Relaxed structures: In3GaTe2Se2

One point defect at a time was put into In3GaTe2Se2: Ga vacancy; Ga interstitial. The perfect cell has 32 atoms. Its lattice was held, and the atoms relaxed.

A neutral Ga vacancy in In3GaTe2Se2 (P3m1), 32-atom cell, spin-polarized, relaxed in r2SCAN+D3(BJ):
{"group": "P3m1", "cell": {"a": 8.218, "c": 17.146}, "sites": [["Ga", "3d", 0.0021, 0.501, 0.0766], ["In", "1a", 0, 0, 0.9868], ["In", "1b", "1/3", "2/3", 0.4109], ["In", "1b", "1/3", "2/3", 0.5735], ["In", "3d", 0.3327, 0.1663, 0.5743], ["In", "3d", 0.3334, 0.1667, 0.4113], ["In", "3d", 0.5002, 0.0005, 0.9229], ["Se", "1a", 0, 0, 0.3398], ["Se", "1c", "2/3", "1/3", 0.8521], ["Se", "3d", 0.0001, 0.5001, 0.3394], ["Se", "3d", 0.1502, 0.3005, 0.873], ["Te", "1a", 0, 0, 0.6614], ["Te", "1c", "2/3", "1/3", 0.1458], ["Te", "3d", 0.0008, 0.5004, 0.6608], ["Te", "3d", 0.1521, 0.3042, 0.125]]}

A neutral Ga vacancy in In3GaTe2Se2 (P3m1), 32-atom cell, spin-polarized, relaxed in PBE+D3(BJ):
{"group": "P3m1", "cell": {"a": 8.239, "c": 16.813}, "sites": [["Ga", "3d", 0.0027, 0.5013, 0.0788], ["In", "1a", 0, 0, 0.9855], ["In", "1b", "1/3", "2/3", 0.409], ["In", "1b", "1/3", "2/3", 0.5754], ["In", "3d", 0.0008, 0.5004, 0.9207], ["In", "3d", 0.3327, 0.1663, 0.5767], ["In", "3d", 0.3336, 0.1668, 0.4097], ["Se", "1a", 0, 0, 0.3352], ["Se", "1c", "2/3", "1/3", 0.8476], ["Se", "3d", 0.0002, 0.5001, 0.3346], ["Se", "3d", 0.1501, 0.3002, 0.8677], ["Te", "1a", 0, 0, 0.6671], ["Te", "1c", "2/3", "1/3", 0.1507], ["Te", "3d", 0.0013, 0.5007, 0.6662], ["Te", "3d", 0.1508, 0.3015, 0.1288]]}

A neutral Ga interstitial in In3GaTe2Se2 (P3m1), 32-atom cell, relaxed in r2SCAN+D3(BJ):
{"group": "P3m1", "cell": {"a": 8.218, "c": 17.146}, "sites": [["Ga", "1a", 0, 0, 0.086], ["Ga", "1b", "1/3", "2/3", 0.7648], ["Ga", "3d", 0.5014, 0.0028, 0.0839], ["In", "1a", 0, 0, 0.9337], ["In", "1b", "1/3", "2/3", 0.4037], ["In", "1b", "1/3", "2/3", 0.5648], ["In", "3d", 0.322, 0.161, 0.5694], ["In", "3d", 0.3293, 0.1646, 0.4068], ["In", "3d", 0.5039, 0.0078, 0.9314], ["Se", "1a", 0, 0, 0.3333], ["Se", "1c", "2/3", "1/3", 0.8541], ["Se", "3d", 0.1665, 0.333, 0.8603], ["Se", "3d", 0.5011, 0.0022, 0.3367], ["Te", "1a", 0, 0, 0.6639], ["Te", "1c", "2/3", "1/3", 0.1571], ["Te", "3d", 0.1673, 0.3347, 0.1551], ["Te", "3d", 0.5004, 0.0008, 0.6551]]}

A neutral Ga interstitial in In3GaTe2Se2 (P3m1), 32-atom cell, relaxed in PBE+D3(BJ):
{"group": "P3m1", "cell": {"a": 8.239, "c": 16.813}, "sites": [["Ga", "1a", 0, 0, 0.0899], ["Ga", "1b", "1/3", "2/3", 0.7653], ["Ga", "3d", 0.5017, 0.0034, 0.0853], ["In", "1a", 0, 0, 0.9344], ["In", "1b", "1/3", "2/3", 0.4012], ["In", "1b", "1/3", "2/3", 0.5658], ["In", "3d", 0.3183, 0.1591, 0.571], ["In", "3d", 0.3284, 0.1642, 0.405], ["In", "3d", 0.5047, 0.0093, 0.9292], ["Se", "1a", 0, 0, 0.3281], ["Se", "1c", "2/3", "1/3", 0.8478], ["Se", "3d", 0.1654, 0.3308, 0.8566], ["Se", "3d", 0.5015, 0.003, 0.3322], ["Te", "1a", 0, 0, 0.6708], ["Te", "1c", "2/3", "1/3", 0.1617], ["Te", "3d", 0.1681, 0.3362, 0.1597], ["Te", "3d", 0.5013, 0.0026, 0.6586]]}
